Relaxed structures: WVS2Se2

One point defect at a time was put into WVS2Se2: S vacancy (site 3 of 4); Se vacancy (site 2 of 4). The perfect cell has 36 atoms. Its lattice was held, and the atoms relaxed.

A neutral S vacancy (site 3 of 4) in WVS2Se2 (P3m1), 36-atom cell, spin-polarized, relaxed in r2SCAN+D3(BJ):
{"group": "P31m", "cell": {"a": 5.61, "c": 25.075}, "sites": [["S", "1a", 0, 0, 0.4433], ["S", "2b", "1/3", "2/3", 0.4433], ["S", "2b", "1/3", "2/3", 0.9354], ["S", "3c", 0, 0.3319, 0.6795], ["S", "3c", 0, 0.3338, 0.5631], ["Se", "1a", 0, 0, 0.3151], ["Se", "1a", 0, 0, 0.876], ["Se", "2b", "1/3", "2/3", 0.3151], ["Se", "2b", "1/3", "2/3", 0.8], ["Se", "3c", 0, 0.3324, 0.0542], ["Se", "3c", 0, 0.3337, 0.1885], ["V", "1a", 0, 0, 0.6209], ["V", "2b", "1/3", "2/3", 0.6214], ["V", "3c", 0, 0.4236, 0.8718], ["W", "1a", 0, 0, 0.1216], ["W", "2b", "1/3", "2/3", 0.1212], ["W", "3c", 0, 0.3333, 0.3827]]}

A neutral S vacancy (site 3 of 4) in WVS2Se2 (P3m1), 36-atom cell, spin-polarized, relaxed in rVV10:
{"group": "P31m", "cell": {"a": 5.694, "c": 25.192}, "sites": [["S", "1a", 0, 0, 0.4458], ["S", "2b", "1/3", "2/3", 0.4458], ["S", "2b", "1/3", "2/3", 0.9332], ["S", "3c", 0, 0.3319, 0.6816], ["S", "3c", 0, 0.3337, 0.5647], ["Se", "1a", 0, 0, 0.3159], ["Se", "1a", 0, 0, 0.8579], ["Se", "2b", "1/3", "2/3", 0.3159], ["Se", "2b", "1/3", "2/3", 0.7991], ["Se", "3c", 0, 0.3325, 0.0528], ["Se", "3c", 0, 0.3337, 0.1893], ["V", "1a", 0, 0, 0.6227], ["V", "2b", "1/3", "2/3", 0.623], ["V", "3c", 0, 0.4199, 0.8704], ["W", "1a", 0, 0, 0.1212], ["W", "2b", "1/3", "2/3", 0.1209], ["W", "3c", 0, 0.3333, 0.3846]]}

A neutral Se vacancy (site 2 of 4) in WVS2Se2 (P3m1), 36-atom cell, spin-polarized, relaxed in r2SCAN+D3(BJ):
{"group": "P31m", "cell": {"a": 5.61, "c": 25.075}, "sites": [["S", "1a", 0, 0, 0.567], ["S", "1a", 0, 0, 0.6836], ["S", "2b", "1/3", "2/3", 0.567], ["S", "2b", "1/3", "2/3", 0.6835], ["S", "3c", 0, 0.6667, 0.4456], ["S", "3c", 0, 0.6671, 0.9313], ["Se", "1a", 0, 0, 0.19], ["Se", "2b", "1/3", "2/3", 0.054], ["Se", "2b", "1/3", "2/3", 0.1862], ["Se", "3c", 0, 0.6665, 0.3172], ["Se", "3c", 0, 0.6666, 0.8092], ["V", "1a", 0, 0, 0.8745], ["V", "2b", "1/3", "2/3", 0.8745], ["V", "3c", 0, 0.6667, 0.6252], ["W", "1a", 0, 0, 0.3848], ["W", "2b", "1/3", "2/3", 0.3849], ["W", "3c", 0, 0.6827, 0.1206]]}

A neutral Se vacancy (site 2 of 4) in WVS2Se2 (P3m1), 36-atom cell, spin-polarized, relaxed in rVV10:
{"group": "P31m", "cell": {"a": 5.694, "c": 25.192}, "sites": [["S", "1a", 0, 0, 0.567], ["S", "1a", 0, 0, 0.6841], ["S", "2b", "1/3", "2/3", 0.567], ["S", "2b", "1/3", "2/3", 0.6841], ["S", "3c", 0, 0.6667, 0.4469], ["S", "3c", 0, 0.6667, 0.9312], ["Se", "1a", 0, 0, 0.1908], ["Se", "2b", "1/3", "2/3", 0.0523], ["Se", "2b", "1/3", "2/3", 0.1865], ["Se", "3c", 0, 0.6665, 0.3169], ["Se", "3c", 0, 0.6669, 0.8081], ["V", "1a", 0, 0, 0.8747], ["V", "2b", "1/3", "2/3", 0.8744], ["V", "3c", 0, 0.6667, 0.6255], ["W", "1a", 0, 0, 0.3856], ["W", "2b", "1/3", "2/3", 0.3857], ["W", "3c", 0, 0.6837, 0.1199]]}
